Relaxed structures: BaBe2ZnB2O6F2

Hydrostatic pressure was applied to BaBe2ZnB2O6F2. The atoms and the lattice relaxed at each pressure.

BaBe2ZnB2O6F2 (P-3), relaxed in HSE06 (VASP):
{"group": "P-3", "cell": {"a": 4.597, "c": 7.783}, "sites": [["B", "2d", "1/3", "2/3", 0.6708], ["Ba", "1a", 0, 0, 0], ["Be", "2d", "1/3", "2/3", 0.2772], ["F", "2d", "1/3", "2/3", 0.0685], ["O", "6g", 0.0262, 0.3759, 0.6715], ["Zn", "1b", 0, 0, 0.5]]}

BaBe2ZnB2O6F2 (P-3), relaxed in PBEsol (VASP):
{"group": "P-3", "cell": {"a": 4.602, "c": 7.603}, "sites": [["B", "2d", "1/3", "2/3", 0.6728], ["Ba", "1a", 0, 0, 0], ["Be", "2d", "1/3", "2/3", 0.2742], ["F", "2d", "1/3", "2/3", 0.0607], ["O", "6g", 0.0259, 0.3734, 0.6734], ["Zn", "1b", 0, 0, 0.5]]}

BaBe2ZnB2O6F2 (P-3), at 2 GPa, relaxed in HSE06 (VASP):
{"group": "P-3", "cell": {"a": 4.584, "c": 7.648}, "sites": [["B", "2d", "1/3", "2/3", 0.6727], ["Ba", "1a", 0, 0, 0], ["Be", "2d", "1/3", "2/3", 0.2746], ["F", "2d", "1/3", "2/3", 0.0634], ["O", "6g", 0.026, 0.3754, 0.6731], ["Zn", "1b", 0, 0, 0.5]]}

BaBe2ZnB2O6F2 (P-3), at 2 GPa, relaxed in PBEsol (VASP):
{"group": "P-3", "cell": {"a": 4.589, "c": 7.483}, "sites": [["B", "2d", "1/3", "2/3", 0.6745], ["Ba", "1a", 0, 0, 0], ["Be", "2d", "1/3", "2/3", 0.272], ["F", "2d", "1/3", "2/3", 0.0559], ["O", "6g", 0.0256, 0.3729, 0.6748], ["Zn", "1b", 0, 0, 0.5]]}

BaBe2ZnB2O6F2 (P-3), at 2 GPa, relaxed in r2SCAN (VASP):
{"group": "P-3", "cell": {"a": 4.59, "c": 7.56}, "sites": [["B", "2d", "1/3", "2/3", 0.6736], ["Ba", "1a", 0, 0, 0], ["Be", "2d", "1/3", "2/3", 0.2736], ["F", "2d", "1/3", "2/3", 0.0591], ["O", "6g", 0.0257, 0.3746, 0.6736], ["Zn", "1b", 0, 0, 0.5]]}

BaBe2ZnB2O6F2 (P-3), at 4 GPa, relaxed in HSE06 (VASP):
{"group": "P-3", "cell": {"a": 4.572, "c": 7.54}, "sites": [["B", "2d", "1/3", "2/3", 0.674], ["Ba", "1a", 0, 0, 0], ["Be", "2d", "1/3", "2/3", 0.2727], ["F", "2d", "1/3", "2/3", 0.0594], ["O", "6g", 0.0257, 0.3749, 0.6742], ["Zn", "1b", 0, 0, 0.5]]}

BaBe2ZnB2O6F2 (P-3), at 4 GPa, relaxed in PBEsol (VASP):
{"group": "P-3", "cell": {"a": 4.577, "c": 7.38}, "sites": [["B", "2d", "1/3", "2/3", 0.6759], ["Ba", "1a", 0, 0, 0], ["Be", "2d", "1/3", "2/3", 0.2701], ["F", "2d", "1/3", "2/3", 0.0517], ["O", "6g", 0.0252, 0.3725, 0.6759], ["Zn", "1b", 0, 0, 0.5]]}

BaBe2ZnB2O6F2 (P-3), at 4 GPa, relaxed in r2SCAN (VASP):
{"group": "P-3", "cell": {"a": 4.579, "c": 7.457}, "sites": [["B", "2d", "1/3", "2/3", 0.6749], ["Ba", "1a", 0, 0, 0], ["Be", "2d", "1/3", "2/3", 0.2717], ["F", "2d", "1/3", "2/3", 0.0551], ["O", "6g", 0.0254, 0.3742, 0.6747], ["Zn", "1b", 0, 0, 0.5]]}

BaBe2ZnB2O6F2 (P-3), at 8 GPa, relaxed in HSE06 (VASP):
{"group": "P-3", "cell": {"a": 4.55, "c": 7.349}, "sites": [["B", "2d", "1/3", "2/3", 0.6765], ["Ba", "1a", 0, 0, 0], ["Be", "2d", "1/3", "2/3", 0.2692], ["F", "2d", "1/3", "2/3", 0.0518], ["O", "6g", 0.0251, 0.3742, 0.6763], ["Zn", "1b", 0, 0, 0.5]]}

BaBe2ZnB2O6F2 (P-3), at 8 GPa, relaxed in PBEsol (VASP):
{"group": "P-3", "cell": {"a": 4.555, "c": 7.212}, "sites": [["B", "2d", "1/3", "2/3", 0.6781], ["Ba", "1a", 0, 0, 0], ["Be", "2d", "1/3", "2/3", 0.2672], ["F", "2d", "1/3", "2/3", 0.045], ["O", "6g", 0.0245, 0.3719, 0.6775], ["Zn", "1b", 0, 0, 0.5]]}

BaBe2ZnB2O6F2 (P-3), at 8 GPa, relaxed in r2SCAN (VASP):
{"group": "P-3", "cell": {"a": 4.557, "c": 7.288}, "sites": [["B", "2d", "1/3", "2/3", 0.677], ["Ba", "1a", 0, 0, 0], ["Be", "2d", "1/3", "2/3", 0.2688], ["F", "2d", "1/3", "2/3", 0.0484], ["O", "6g", 0.0247, 0.3736, 0.6764], ["Zn", "1b", 0, 0, 0.5]]}
